Relaxed structures: MgCd5S4Te2

In MgCd5S4Te2, one Te atom in 8 (next to 4 Cd) was replaced by Se, Br or Sb. All runs used one cell of 48 atoms, in which the atoms and the lattice relaxed.

Se substituting for Te (next to 4 Cd) in MgCd5S4Te2 (P3m1), 1 in 8, relaxed in r2SCAN:
{"group": "P3m1", "cell": {"a": 8.591, "c": 20.923}, "sites": [["Cd", "1a", 0, 0, 0.4985], ["Cd", "1a", 0, 0, 0.8189], ["Cd", "1b", "1/3", "2/3", 0.0048], ["Cd", "1b", "1/3", "2/3", 0.3416], ["Cd", "1b", "1/3", "2/3", 0.6547], ["Cd", "3d", 0.0008, 0.5004, 0.812], ["Cd", "3d", 0.3203, 0.1602, 0.0007], ["Cd", "3d", 0.3316, 0.1658, 0.6567], ["Cd", "3d", 0.3339, 0.1669, 0.342], ["Cd", "3d", 0.5001, 0.0002, 0.4992], ["Mg", "1a", 0, 0, 0.1903], ["Mg", "3d", 0.5012, 0.0023, 0.189], ["S", "1a", 0, 0, 0.307], ["S", "1a", 0, 0, 0.6203], ["S", "1b", "1/3", "2/3", 0.4636], ["S", "1b", "1/3", "2/3", 0.7763], ["S", "3d", 0.3303, 0.1652, 0.7787], ["S", "3d", 0.3336, 0.1668, 0.4638], ["S", "3d", 0.5003, 0.0005, 0.306], ["S", "3d", 0.5006, 0.0012, 0.6211], ["Se", "1a", 0, 0, 0.9478], ["Te", "1b", "1/3", "2/3", 0.1382], ["Te", "3d", 0.3313, 0.1657, 0.1354], ["Te", "3d", 0.5, 0, 0.947]]}

Se substituting for Te (next to 4 Cd) in MgCd5S4Te2 (P3m1), 1 in 8, relaxed in PBEsol:
{"group": "P3m1", "cell": {"a": 8.506, "c": 20.793}, "sites": [["Cd", "1a", 0, 0, 0.4989], ["Cd", "1a", 0, 0, 0.8184], ["Cd", "1b", "1/3", "2/3", 0.0043], ["Cd", "1b", "1/3", "2/3", 0.3422], ["Cd", "1b", "1/3", "2/3", 0.6548], ["Cd", "3d", 0.0009, 0.5004, 0.8119], ["Cd", "3d", 0.3202, 0.1601, 0], ["Cd", "3d", 0.3317, 0.1658, 0.6568], ["Cd", "3d", 0.334, 0.167, 0.3427], ["Cd", "3d", 0.5001, 0.0001, 0.4996], ["Mg", "1a", 0, 0, 0.1908], ["Mg", "3d", 0.5014, 0.0027, 0.1893], ["S", "1a", 0, 0, 0.308], ["S", "1a", 0, 0, 0.6204], ["S", "1b", "1/3", "2/3", 0.464], ["S", "1b", "1/3", "2/3", 0.7762], ["S", "3d", 0.3305, 0.1652, 0.7786], ["S", "3d", 0.3336, 0.1668, 0.4642], ["S", "3d", 0.5002, 0.0005, 0.3068], ["S", "3d", 0.5006, 0.0012, 0.6212], ["Se", "1a", 0, 0, 0.9469], ["Te", "1b", "1/3", "2/3", 0.137], ["Te", "3d", 0, 0.5, 0.9464], ["Te", "3d", 0.331, 0.1655, 0.1339]]}

Se substituting for Te (next to 4 Cd) in MgCd5S4Te2 (P3m1), 1 in 8, relaxed in HSE06:
{"group": "P3m1", "cell": {"a": 8.594, "c": 20.97}, "sites": [["Cd", "1a", 0, 0, 0.4986], ["Cd", "1a", 0, 0, 0.819], ["Cd", "1b", "1/3", "2/3", 0.0047], ["Cd", "1b", "1/3", "2/3", 0.3413], ["Cd", "1b", "1/3", "2/3", 0.6552], ["Cd", "3d", 0.0008, 0.5004, 0.8126], ["Cd", "3d", 0.3204, 0.1602, 0.0007], ["Cd", "3d", 0.3317, 0.1659, 0.657], ["Cd", "3d", 0.3338, 0.1669, 0.3418], ["Cd", "3d", 0.5001, 0.0002, 0.4992], ["Mg", "1a", 0, 0, 0.1902], ["Mg", "3d", 0.5011, 0.0022, 0.1889], ["S", "1a", 0, 0, 0.3066], ["S", "1a", 0, 0, 0.6203], ["S", "1b", "1/3", "2/3", 0.4632], ["S", "1b", "1/3", "2/3", 0.7766], ["S", "3d", 0.3306, 0.1653, 0.7788], ["S", "3d", 0.3336, 0.1668, 0.4634], ["S", "3d", 0.5002, 0.0005, 0.3056], ["S", "3d", 0.5005, 0.001, 0.6209], ["Se", "1a", 0, 0, 0.948], ["Te", "1b", "1/3", "2/3", 0.1379], ["Te", "3d", 0.3313, 0.1657, 0.1353], ["Te", "3d", 0.5001, 0.0001, 0.9474]]}

Br substituting for Te (next to 4 Cd) in MgCd5S4Te2 (P3m1), 1 in 8, relaxed in r2SCAN:
{"group": "P3m1", "cell": {"a": 8.615, "c": 21.066}, "sites": [["Br", "1a", 0, 0, 0.9494], ["Cd", "1a", 0, 0, 0.4995], ["Cd", "1a", 0, 0, 0.7993], ["Cd", "1b", "1/3", "2/3", 0.0097], ["Cd", "1b", "1/3", "2/3", 0.3427], ["Cd", "1b", "1/3", "2/3", 0.6528], ["Cd", "3d", 0, 0.5, 0.4985], ["Cd", "3d", 0.0025, 0.5013, 0.8081], ["Cd", "3d", 0.3332, 0.1666, 0.3435], ["Cd", "3d", 0.3346, 0.1673, 0.6542], ["Cd", "3d", 0.3469, 0.1734, 0.0048], ["Mg", "1a", 0, 0, 0.1925], ["Mg", "3d", 0.5013, 0.0027, 0.1923], ["S", "1a", 0, 0, 0.3073], ["S", "1a", 0, 0, 0.6217], ["S", "1b", "1/3", "2/3", 0.4641], ["S", "1b", "1/3", "2/3", 0.7751], ["S", "3d", 0.3328, 0.1664, 0.4646], ["S", "3d", 0.3345, 0.1672, 0.7774], ["S", "3d", 0.5002, 0.0005, 0.6204], ["S", "3d", 0.5004, 0.0009, 0.3073], ["Te", "1b", "1/3", "2/3", 0.141], ["Te", "3d", 0.0069, 0.5035, 0.9454], ["Te", "3d", 0.3315, 0.1658, 0.137]]}

Br substituting for Te (next to 4 Cd) in MgCd5S4Te2 (P3m1), 1 in 8, relaxed in PBEsol:
{"group": "P3m1", "cell": {"a": 8.527, "c": 20.924}, "sites": [["Br", "1a", 0, 0, 0.9479], ["Cd", "1a", 0, 0, 0.4997], ["Cd", "1a", 0, 0, 0.8002], ["Cd", "1b", "1/3", "2/3", 0.0101], ["Cd", "1b", "1/3", "2/3", 0.3431], ["Cd", "1b", "1/3", "2/3", 0.6529], ["Cd", "3d", 0.0001, 0.5, 0.4989], ["Cd", "3d", 0.0027, 0.5014, 0.8082], ["Cd", "3d", 0.3334, 0.1667, 0.344], ["Cd", "3d", 0.3343, 0.1672, 0.6545], ["Cd", "3d", 0.3462, 0.1731, 0.0036], ["Mg", "1a", 0, 0, 0.1931], ["Mg", "3d", 0.5021, 0.0041, 0.1925], ["S", "1a", 0, 0, 0.3085], ["S", "1a", 0, 0, 0.6216], ["S", "1b", "1/3", "2/3", 0.4644], ["S", "1b", "1/3", "2/3", 0.7748], ["S", "3d", 0.3329, 0.1664, 0.465], ["S", "3d", 0.3346, 0.1673, 0.7774], ["S", "3d", 0.5003, 0.0006, 0.6205], ["S", "3d", 0.5005, 0.001, 0.3083], ["Te", "1b", "1/3", "2/3", 0.1406], ["Te", "3d", 0.0084, 0.5042, 0.9447], ["Te", "3d", 0.3309, 0.1654, 0.1354]]}

Br substituting for Te (next to 4 Cd) in MgCd5S4Te2 (P3m1), 1 in 8, relaxed in HSE06:
{"group": "P3m1", "cell": {"a": 8.616, "c": 21.166}, "sites": [["Br", "1a", 0, 0, 0.9528], ["Cd", "1a", 0, 0, 0.4996], ["Cd", "1a", 0, 0, 0.7966], ["Cd", "1b", "1/3", "2/3", 0.0095], ["Cd", "1b", "1/3", "2/3", 0.3427], ["Cd", "1b", "1/3", "2/3", 0.6536], ["Cd", "3d", 0.0002, 0.5001, 0.4985], ["Cd", "3d", 0.0026, 0.5013, 0.8091], ["Cd", "3d", 0.3332, 0.1666, 0.3434], ["Cd", "3d", 0.3355, 0.1677, 0.6542], ["Cd", "3d", 0.3473, 0.1736, 0.0056], ["Mg", "1a", 0, 0, 0.1923], ["Mg", "3d", 0.501, 0.002, 0.1922], ["S", "1a", 0, 0, 0.3066], ["S", "1a", 0, 0, 0.6214], ["S", "1b", "1/3", "2/3", 0.4631], ["S", "1b", "1/3", "2/3", 0.7755], ["S", "3d", 0.3328, 0.1664, 0.4637], ["S", "3d", 0.3351, 0.1676, 0.777], ["S", "3d", 0.5, 0, 0.6198], ["S", "3d", 0.5004, 0.0008, 0.3067], ["Te", "1b", "1/3", "2/3", 0.1405], ["Te", "3d", 0.0062, 0.5031, 0.9463], ["Te", "3d", 0.332, 0.166, 0.1374]]}

Sb substituting for Te (next to 4 Cd) in MgCd5S4Te2 (P3m1), 1 in 8, spin-polarized, relaxed in r2SCAN:
{"group": "P3m1", "cell": {"a": 8.577, "c": 21.124}, "sites": [["Cd", "1a", 0, 0, 0.4986], ["Cd", "1a", 0, 0, 0.8132], ["Cd", "1b", "1/3", "2/3", 0.0017], ["Cd", "1b", "1/3", "2/3", 0.3434], ["Cd", "1b", "1/3", "2/3", 0.6556], ["Cd", "3d", 0.3238, 0.1619, 0.0066], ["Cd", "3d", 0.3335, 0.1667, 0.3427], ["Cd", "3d", 0.3336, 0.1668, 0.6545], ["Cd", "3d", 0.5, 0, 0.4988], ["Cd", "3d", 0.5009, 0.0017, 0.811], ["Mg", "1a", 0, 0, 0.1914], ["Mg", "3d", 0.0029, 0.5015, 0.1913], ["S", "1a", 0, 0, 0.3071], ["S", "1a", 0, 0, 0.6192], ["S", "1b", "1/3", "2/3", 0.4636], ["S", "1b", "1/3", "2/3", 0.7766], ["S", "3d", 0.0007, 0.5003, 0.6194], ["S", "3d", 0.0007, 0.5004, 0.307], ["S", "3d", 0.3335, 0.1668, 0.4633], ["S", "3d", 0.334, 0.167, 0.775], ["Sb", "1a", 0, 0, 0.9445], ["Te", "1b", "1/3", "2/3", 0.1355], ["Te", "3d", 0.3345, 0.1673, 0.139], ["Te", "3d", 0.5025, 0.0049, 0.9467]]}

Sb substituting for Te (next to 4 Cd) in MgCd5S4Te2 (P3m1), 1 in 8, spin-polarized, relaxed in PBEsol:
{"group": "P3m1", "cell": {"a": 8.48, "c": 21.042}, "sites": [["Cd", "1a", 0, 0, 0.4992], ["Cd", "1a", 0, 0, 0.8115], ["Cd", "1b", "1/3", "2/3", 0.0007], ["Cd", "1b", "1/3", "2/3", 0.3445], ["Cd", "1b", "1/3", "2/3", 0.6556], ["Cd", "3d", 0.3237, 0.1619, 0.0068], ["Cd", "3d", 0.3335, 0.1667, 0.3437], ["Cd", "3d", 0.3337, 0.1669, 0.6544], ["Cd", "3d", 0.5, 0.0001, 0.4993], ["Cd", "3d", 0.5008, 0.0016, 0.8104], ["Mg", "1a", 0, 0, 0.1923], ["Mg", "3d", 0.0044, 0.5022, 0.1922], ["S", "1a", 0, 0, 0.308], ["S", "1a", 0, 0, 0.6194], ["S", "1b", "1/3", "2/3", 0.4642], ["S", "1b", "1/3", "2/3", 0.7765], ["S", "3d", 0.0007, 0.5004, 0.6196], ["S", "3d", 0.0008, 0.5004, 0.3078], ["S", "3d", 0.3335, 0.1667, 0.4637], ["S", "3d", 0.334, 0.167, 0.7747], ["Sb", "1a", 0, 0, 0.9429], ["Te", "1b", "1/3", "2/3", 0.1332], ["Te", "3d", 0.335, 0.1675, 0.1378], ["Te", "3d", 0.503, 0.006, 0.9457]]}
